Relaxed structures from a DFT study of interstitial Na in ZnInGaO4 (R3m)

They can include metastable forms and reference structures, such as a clean host or a free molecule. Learned potentials proposed many of the starting structures, and made any amorphous part.

A periodic cell (Ga9In9NaO36Zn9, charge +1), relaxed in r2SCAN:
64
Lattice="-4.966 -8.6013 0 4.966 -8.6013 0 -1.6553 -4.7785 8.5883" pbc="T T T"
Zn -0.172 -11.563 0.09
Zn 1.669 -8.376 0.085
Zn -1.442 -2.969 0.083
O 1.677 -12.367 0.506
O 0.066 -9.574 0.501
O 3.285 -9.574 0.505
O -3.306 -9.545 0.543
O -1.652 -6.673 0.544
O 0.02 -15.283 0.556
O -1.745 -12.484 0.6
O 1.677 -6.555 0.599
O 0.125 -3.88 0.602
O -0.006 -11.471 2.434
O 3.351 -11.474 2.44
O -1.629 -8.599 2.448
O 1.67 -8.568 2.441
O 0.005 -17.197 2.506
Ga 0.018 -15.285 2.52
O 1.668 -14.316 2.516
Ga 1.672 -12.405 2.488
Ga 0.022 -9.552 2.5
Ga 3.318 -9.554 2.489
Ga -3.293 -9.544 2.51
Ga -1.643 -6.686 2.511
O 0.002 -5.734 2.547
O -1.63 -14.333 2.585
Ga -1.666 -12.425 2.563
O -3.296 -11.445 2.55
Ga 1.666 -6.655 2.562
Ga 0.042 -3.831 2.571
O -1.668 -18.16 4.44
O 1.665 -12.381 4.439
O 0.022 -9.553 4.447
O -3.314 -15.299 4.491
O 0.018 -15.286 4.491
O -4.954 -12.415 4.498
O -1.635 -12.391 4.491
O -3.277 -9.541 4.461
O -1.635 -6.702 4.462
In 0.01 -17.229 5.472
In -1.673 -14.308 5.49
In 1.698 -14.302 5.464
In 0.02 -11.451 5.547
In 3.319 -11.456 5.544
In -1.637 -8.595 5.542
In 1.666 -8.601 5.547
In -3.3 -11.451 5.56
In 0.005 -5.728 5.563
O -1.643 -16.244 6.631
O -3.296 -13.371 6.606
O 0.02 -13.365 6.627
O -4.962 -10.49 6.595
O -1.637 -10.499 6.604
O 1.673 -10.505 6.604
O -3.292 -7.636 6.629
O 0.013 -7.645 6.605
O -1.659 -4.768 6.595
Na 0.021 -15.284 7.63
Zn -3.267 -19.12 8.557
Zn 0.011 -19.085 8.561
Zn -4.953 -16.213 8.561
Zn -3.283 -13.378 8.579
Zn 3.307 -13.377 8.564
Zn -1.665 -10.518 8.56

A periodic cell (Ga25In25NaO100Zn25, charge +1), relaxed in r2SCAN:
176
Lattice="-8.2766 -4.7785 8.5883 0 9.557 8.5883 -8.2766 4.7785 -8.5883" pbc="T T T"
Ga -9.937 3.822 -6.093
Ga -6.622 3.831 -6.075
O -8.289 4.775 -6.116
Ga -8.274 6.691 -6.075
O -9.951 3.816 -4.148
O -6.629 3.832 -4.123
O -8.276 6.685 -4.124
In -8.284 4.778 -3.056
In -4.968 4.79 -3.052
In -6.616 7.645 -3.053
In -13.24 1.917 -3.045
In -9.939 1.917 -3.045
In -6.625 1.925 -3.042
In -3.311 1.925 -3.04
In -11.589 4.776 -3.044
In -9.926 7.641 -3.042
In -8.268 10.511 -3.04
O -11.59 2.87 -1.987
O -8.286 2.874 -1.99
O -4.97 2.875 -1.987
O -9.934 5.729 -1.99
O -6.628 5.735 -1.991
O -8.275 8.599 -1.987
Zn -13.242 0.01 -0.019
Zn -9.935 0.01 -0.019
Zn -11.59 2.873 -0.016
Zn -8.284 2.871 -0.019
Zn -5.009 2.925 -0.025
Zn -9.937 5.736 -0.019
Zn -6.631 5.733 -0.025
Zn -8.25 8.541 -0.024
Zn -3.314 0.239 0.093
Zn -9.724 11.354 0.09
O -13.245 1.917 0.541
O -9.935 1.917 0.543
O -6.619 1.911 0.541
O -11.59 4.784 0.542
O -8.281 4.782 0.546
O -9.935 7.656 0.541
O -3.313 2.071 0.577
O -4.967 4.812 0.555
O -6.596 7.634 0.554
O -8.139 10.436 0.577
O -3.31 0.044 2.434
O -9.894 11.45 2.434
Ga -4.959 -0.956 2.498
Ga -11.588 -0.943 2.517
Ga -8.276 -0.948 2.514
O -13.246 0.006 2.496
O -9.928 0.006 2.496
O -6.606 -0.004 2.467
Ga -13.241 1.917 2.511
Ga -9.934 1.917 2.512
Ga -6.625 1.913 2.514
O -14.899 2.867 2.496
O -11.587 2.872 2.495
O -8.276 2.868 2.497
O -4.982 2.885 2.514
O -1.64 2.884 2.514
Ga -14.891 4.778 2.516
Ga -11.588 4.781 2.512
Ga -8.284 4.778 2.517
Ga -4.977 4.791 2.516
Ga -1.645 4.791 2.516
O -13.24 5.74 2.495
O -9.935 5.739 2.496
O -6.631 5.731 2.508
O -3.311 5.739 2.536
Ga -13.238 7.648 2.514
Ga -9.936 7.647 2.514
Ga -6.618 7.634 2.516
Ga -3.311 7.65 2.521
O -11.586 8.618 2.472
O -8.272 8.581 2.514
O -4.965 8.604 2.535
Ga -11.586 10.522 2.495
Ga -4.952 10.521 2.516
O -6.601 11.479 2.514
Ga -3.311 1.971 2.55
Ga -8.226 10.486 2.55
O -4.951 -0.963 4.439
O -11.59 10.536 4.439
O -11.589 -0.947 4.47
O -8.271 -0.946 4.464
O -13.242 1.916 4.463
O -9.936 1.916 4.464
O -6.625 1.905 4.465
O -3.312 1.915 4.477
O -14.895 4.78 4.47
O -11.589 4.78 4.464
O -8.283 4.78 4.471
O -4.984 4.78 4.472
O -1.64 4.78 4.471
O -6.631 7.636 4.472
O -3.311 7.649 4.498
O -13.236 7.652 4.464
O -9.942 7.652 4.466
O -8.277 10.515 4.478
O -4.96 10.53 4.472
In -8.274 -2.853 5.545
In -9.933 0.011 5.536
In -6.618 0 5.533
In -11.589 2.871 5.539
In -8.285 2.866 5.536
In -4.975 2.862 5.546
In -13.237 5.734 5.536
In -9.941 5.734 5.537
In -6.632 5.732 5.55
In -3.312 5.695 5.478
In -14.888 8.602 5.546
In -11.589 8.611 5.532
In -8.289 8.601 5.547
In -5.004 8.626 5.481
In -1.619 8.627 5.476
O -9.929 -1.903 6.601
O -6.616 -1.905 6.598
O -4.968 0.95 6.599
O -11.588 0.96 6.602
O -8.273 0.956 6.599
O -13.243 3.827 6.601
O -9.935 3.826 6.603
O -6.626 3.82 6.603
O -3.312 3.825 6.594
O -14.893 6.695 6.601
O -11.59 6.7 6.599
O -8.285 6.693 6.603
O -4.976 6.688 6.64
O -1.643 6.687 6.638
O -13.238 9.565 6.598
O -9.941 9.564 6.598
O -6.623 9.56 6.594
O -3.311 9.572 6.638
Na -3.308 7.648 7.64
Zn -9.893 -1.854 8.563
Zn -6.619 -1.907 8.569
Zn -11.588 0.972 8.567
Zn -8.27 0.955 8.564
Zn -4.965 0.959 8.57
Zn -13.232 3.822 8.566
Zn -9.944 3.821 8.568
Zn -6.651 3.765 8.565
Zn -3.312 3.841 8.562
Zn -14.83 6.703 8.564
Zn -11.588 6.706 8.564
Zn -8.346 6.702 8.565
Zn -6.613 9.555 8.563
Zn -5.171 6.58 8.684
O -8.282 -2.868 9.128
O -9.932 0.033 9.143
O -6.62 0.003 9.134
O -8.305 2.855 9.144
O -4.966 2.879 9.129
O -13.216 5.725 9.143
O -9.96 5.724 9.144
O -3.309 5.791 9.091
O -14.905 8.604 9.128
O -11.589 8.61 9.134
O -8.273 8.604 9.129
O -4.921 8.58 9.089
O -1.7 8.579 9.091
O -11.588 2.871 9.151
O -6.758 5.66 9.164
O -5.001 6.673 11.019
O -8.267 0.952 11.095
Ga -8.279 2.856 11.104
O -9.933 3.826 11.125
O -6.625 3.804 11.1
Ga -9.945 5.744 11.104
Ga -6.67 5.709 11.137
O -11.587 6.706 11.096
O -8.296 6.701 11.1
O -8.268 2.857 13.059
O -6.622 5.737 13.064
O -9.939 5.753 13.058
O -8.276 4.783 15.181
Zn -8.288 4.777 17.149

A periodic cell (Ga9In9NaO36Zn9, charge +1), relaxed in HSE06:
64
Lattice="-4.966 -8.6013 0 4.966 -8.6013 0 -1.6553 -4.7785 8.5883" pbc="T T T"
Zn -0.166 -11.557 0.097
Zn 1.667 -8.386 0.092
Zn -1.458 -2.963 0.092
O 1.671 -12.38 0.515
O -3.308 -9.553 0.545
O 0.052 -9.568 0.508
O 3.292 -9.567 0.515
O -1.645 -6.669 0.546
O 0.01 -15.279 0.556
O -1.736 -12.476 0.6
O 1.675 -6.569 0.6
O 0.111 -3.87 0.602
O -0.004 -11.47 2.449
O 0.009 -17.196 2.506
Ga 0.017 -15.283 2.521
O 1.67 -14.32 2.513
Ga 1.671 -12.409 2.498
O 3.348 -11.471 2.458
O -3.294 -11.45 2.55
Ga 3.321 -9.551 2.499
Ga -3.292 -9.549 2.512
Ga 0.019 -9.549 2.508
O -1.631 -8.598 2.458
O 1.671 -8.57 2.454
Ga -1.637 -6.684 2.513
O 0.007 -5.731 2.548
O -1.63 -14.333 2.581
Ga -1.664 -12.425 2.563
Ga 1.667 -6.655 2.564
Ga 0.041 -3.829 2.571
O -1.664 -18.159 4.449
O 1.666 -12.389 4.449
O -3.306 -15.297 4.492
O 0.025 -15.289 4.497
O -4.953 -12.415 4.497
O -1.631 -12.399 4.491
O 0.024 -9.554 4.453
O -3.279 -9.539 4.465
O -1.638 -6.701 4.465
In 0.015 -17.232 5.462
In -1.671 -14.309 5.481
In 1.704 -14.308 5.459
In 0.016 -11.45 5.543
In 3.322 -11.458 5.543
In -1.638 -8.593 5.535
In 1.664 -8.598 5.541
In -3.296 -11.452 5.551
In 0.007 -5.728 5.554
O -1.647 -16.248 6.623
O -3.295 -13.37 6.592
O 0.022 -13.359 6.621
O -4.959 -10.489 6.581
O -1.64 -10.496 6.594
O 1.67 -10.502 6.591
O -3.288 -7.641 6.627
O 0.01 -7.641 6.594
O -1.658 -4.768 6.582
Na 0.02 -15.285 7.633
Zn -3.279 -19.115 8.552
Zn -4.955 -16.221 8.556
Zn -3.293 -13.373 8.573
Zn -4.956 -10.493 8.556
Zn -1.658 -10.511 8.557
Zn -1.654 -4.771 8.558

A periodic cell (Ga9In9NaO36Zn9, net moment 1 μB), relaxed in HSE06:
64
Lattice="-4.966 -8.6013 0 4.966 -8.6013 0 -1.6553 -4.7785 8.5883" pbc="T T T"
Zn -0.169 -11.56 0.095
Zn 1.668 -8.382 0.091
Zn -1.454 -2.965 0.09
O 1.672 -12.378 0.511
O -3.307 -9.552 0.543
O 0.055 -9.57 0.505
O 3.291 -9.569 0.511
O -1.645 -6.671 0.544
O 0.012 -15.28 0.555
O -1.739 -12.479 0.601
O 1.676 -6.565 0.601
O 0.116 -3.873 0.602
O -0.007 -11.47 2.446
O 0.006 -17.197 2.503
Ga 0.017 -15.283 2.52
O 1.669 -14.317 2.51
Ga 1.67 -12.406 2.495
O 3.349 -11.472 2.454
O -3.296 -11.447 2.549
Ga 3.318 -9.551 2.497
Ga -3.293 -9.547 2.512
Ga 0.019 -9.549 2.506
O -1.631 -8.598 2.456
O 1.669 -8.567 2.451
Ga -1.64 -6.684 2.512
O 0.004 -5.731 2.548
O -1.63 -14.332 2.581
Ga -1.667 -12.425 2.564
Ga 1.665 -6.653 2.565
Ga 0.041 -3.829 2.572
O -1.666 -18.16 4.447
O 1.666 -12.386 4.446
O -3.308 -15.298 4.493
O 0.024 -15.289 4.494
O -4.954 -12.414 4.497
O -1.631 -12.397 4.491
O 0.024 -9.554 4.452
O -3.278 -9.539 4.464
O -1.638 -6.702 4.464
In 0.014 -17.232 5.463
In -1.671 -14.309 5.485
In 1.704 -14.307 5.46
In 0.017 -11.451 5.548
In 3.322 -11.457 5.548
In -1.637 -8.594 5.539
In 1.665 -8.598 5.547
In -3.296 -11.451 5.557
In 0.007 -5.728 5.56
O -1.646 -16.249 6.627
O -3.295 -13.37 6.595
O 0.023 -13.36 6.625
O -4.958 -10.49 6.584
O -1.638 -10.496 6.597
O 1.67 -10.503 6.595
O -3.287 -7.642 6.629
O 0.01 -7.643 6.596
O -1.657 -4.769 6.584
Na 0.021 -15.286 7.631
Zn -3.276 -19.116 8.551
Zn -4.953 -16.22 8.555
Zn -3.291 -13.374 8.572
Zn -4.956 -10.492 8.555
Zn -1.658 -10.513 8.556
Zn -1.654 -4.772 8.557

A periodic cell (Ga9In9NaO36Zn9, charge +1), relaxed in DD-RSH-CAM:
64
Lattice="-4.966 -8.6013 0 4.966 -8.6013 0 -1.6553 -4.7785 8.5883" pbc="T T T"
Zn -0.153 -11.551 0.104
Zn 1.667 -8.4 0.1
Zn -1.472 -2.955 0.1
O 1.67 -12.386 0.528
O 0.047 -9.566 0.521
O 3.297 -9.564 0.528
O 0.004 -15.275 0.565
O -1.725 -12.469 0.607
O -3.308 -9.558 0.555
O -1.64 -6.666 0.555
O 1.675 -6.582 0.607
O 0.099 -3.863 0.609
O 0.01 -17.196 2.505
Ga 0.015 -15.282 2.523
O 1.67 -14.321 2.511
Ga 1.671 -12.41 2.503
O -3.294 -11.451 2.548
O -0.002 -11.469 2.452
O 3.346 -11.471 2.461
Ga -3.292 -9.551 2.515
Ga 3.321 -9.55 2.505
Ga 0.017 -9.548 2.513
O -1.631 -8.598 2.459
O 1.671 -8.572 2.456
Ga -1.635 -6.683 2.516
O 0.009 -5.73 2.547
O -1.631 -14.332 2.579
Ga -1.664 -12.425 2.564
Ga 1.666 -6.656 2.564
Ga 0.04 -3.828 2.571
O -1.662 -18.157 4.451
O -3.303 -15.297 4.489
O 0.026 -15.29 4.495
O -4.953 -12.414 4.493
O -1.63 -12.402 4.488
O 1.665 -12.392 4.451
O 0.023 -9.554 4.455
O -3.281 -9.537 4.465
O -1.641 -6.701 4.465
In 0.016 -17.231 5.457
In -1.671 -14.309 5.475
In 1.704 -14.31 5.455
In -3.295 -11.452 5.542
In 0.015 -11.452 5.539
In 3.322 -11.458 5.537
In -1.64 -8.592 5.531
In 1.664 -8.595 5.538
In 0.008 -5.728 5.545
O -1.64 -16.244 6.615
O -3.295 -13.37 6.579
O 0.021 -13.368 6.613
O -4.958 -10.491 6.567
O -1.641 -10.496 6.584
O 1.669 -10.502 6.58
O -3.295 -7.638 6.62
O 0.009 -7.639 6.583
O -1.656 -4.769 6.568
Na 0.02 -15.285 7.636
Zn -3.287 -19.11 8.555
Zn -4.955 -16.23 8.56
Zn -3.297 -13.371 8.575
Zn -4.956 -10.498 8.556
Zn -1.651 -10.506 8.561
Zn -1.649 -4.769 8.558

A periodic cell (Ga9In9NaO36Zn9, net moment 1 μB), relaxed in DD-RSH-CAM:
64
Lattice="-4.966 -8.6013 0 4.966 -8.6013 0 -1.6553 -4.7785 8.5883" pbc="T T T"
Zn -0.157 -11.554 0.102
Zn 1.668 -8.396 0.098
Zn -1.466 -2.958 0.097
O 1.672 -12.384 0.524
O 0.051 -9.568 0.518
O 3.296 -9.566 0.524
O 0.007 -15.277 0.564
O -1.728 -12.473 0.609
O -3.307 -9.558 0.554
O -1.64 -6.668 0.554
O 1.676 -6.578 0.609
O 0.105 -3.866 0.61
O -0.006 -11.469 2.449
O 0.007 -17.196 2.502
Ga 0.015 -15.282 2.522
O 1.669 -14.318 2.508
Ga 1.67 -12.407 2.501
O 3.347 -11.471 2.456
O -3.296 -11.449 2.548
Ga 3.318 -9.55 2.502
Ga -3.293 -9.548 2.515
Ga 0.018 -9.549 2.512
O -1.632 -8.597 2.456
O 1.669 -8.568 2.453
Ga -1.638 -6.683 2.515
O 0.006 -5.73 2.547
O -1.632 -14.332 2.579
Ga -1.666 -12.424 2.565
Ga 1.665 -6.654 2.566
Ga 0.04 -3.828 2.571
O -1.665 -18.158 4.448
O 1.665 -12.389 4.448
O -3.306 -15.297 4.49
O 0.025 -15.289 4.492
O -4.954 -12.414 4.493
O -1.631 -12.399 4.488
O 0.023 -9.554 4.453
O -3.279 -9.537 4.463
O -1.64 -6.701 4.464
In 0.015 -17.232 5.459
In -1.671 -14.309 5.478
In 1.704 -14.308 5.457
In -3.295 -11.452 5.548
In 0.016 -11.453 5.545
In 3.322 -11.457 5.542
In -1.64 -8.592 5.536
In 1.665 -8.596 5.544
In 0.008 -5.728 5.551
O -1.639 -16.245 6.618
O -3.295 -13.37 6.581
O 0.022 -13.369 6.616
O -4.957 -10.491 6.57
O -1.64 -10.496 6.586
O 1.67 -10.503 6.583
O -3.294 -7.638 6.622
O 0.01 -7.641 6.585
O -1.655 -4.769 6.57
Na 0.021 -15.286 7.634
Zn -3.284 -19.112 8.554
Zn -4.953 -16.229 8.558
Zn -3.295 -13.372 8.573
Zn -4.955 -10.497 8.554
Zn -1.651 -10.508 8.56
Zn -1.649 -4.77 8.557
